Hg2Ge2P3Sb (C2)

Hg2Ge2P3Sb was modelled from Cd2Sn2P3Sb (C2) by replacing Sn by Ge, then replacing Cd by Hg.

How was it computed?
The geometry is from r2SCAN (our DFT code, 500 eV cutoff) under symmetry constraints. Single-point runs followed with the hybrid HSE06 (VASP). Values from PBEsol (our DFT code) and the hybrid HISS+SOC (our DFT code) follow a separate relaxation.

Computing times, on virtual CPUs of a shared AMD EPYC server
Method | k-points | One run
r2SCAN (our DFT code) | 5×5×5 | 2 min on 1 CPU
r2SCAN (GPAW) | 5×5×5 | not given
PBEsol (our DFT code) | 5×5×5 | 64 s on 1 CPU
MS1 (VASP) | 5×5×5 | not given
SCAN (GPAW) | 5×5×5 | not given
HSE06 (VASP) | 3×3×3 | not given
HISS+SOC (our DFT code) | 3×3×3 | 4.3 min on 8 CPUs
One run is the wall time to compute the 8-atom cell from scratch, at fixed geometry with those k-points, plus any analysis of its bands, orbitals and charges, which differs between methods. Semilocal runs correct the energies, forces and stresses of HISS+SOC (our DFT code) for a coarse k-mesh, and a single run's time leaves them out.

The formation energy's elemental references include orthorhombic P. HISS is a doubly range-separated hybrid on PBE, with exact exchange only at middle range.

Where are the atoms?
The crystal is monoclinic, C2 (No. 5), with a = 12.612 Å, b = 5.865 Å, c = 5.933 Å, β = 116.8°. Its sites are P 2b (0, 0.744, 1/2), 4c (0.2506, 0.275, 0.719); Hg 4c (0.3663, 0.498, 0.138); Ge 4c (0.3692, 0.035, 0.605); Sb 2a (0, 0.289, 0). Hg has 3 P at 2.53 to 2.60 and 1 Sb at 2.77 Å; Ge has 3 P at 2.35 to 2.38 and 1 Sb at 2.61 Å.

What is known of its stability?
At 0 K, r2SCAN finds no imaginary vibration at the zone centre. In r2SCAN it is unstable against its elements.

What does the calculation predict?
Property | Method and value
Band gap (eV) | r2SCAN gives 0.00, HSE06 gives 0.28, HISS+SOC gives 0.73
Formation energy (eV/atom) | r2SCAN gives 0.046, PBEsol gives 0.052
Volume per atom (Å³) | r2SCAN gives 24.47, PBEsol gives 24.10, HISS+SOC gives 23.73
Bulk modulus (GPa) | PBEsol gives 66
Harmonic-mean electron mass (m_e) | HISS+SOC gives 0.057
Harmonic-mean hole mass (m_e) | HISS+SOC gives 0.10
Shear modulus (GPa) | PBEsol gives 31
Debye temperature from elasticity (K) | PBEsol gives 252

It has no band gap in r2SCAN.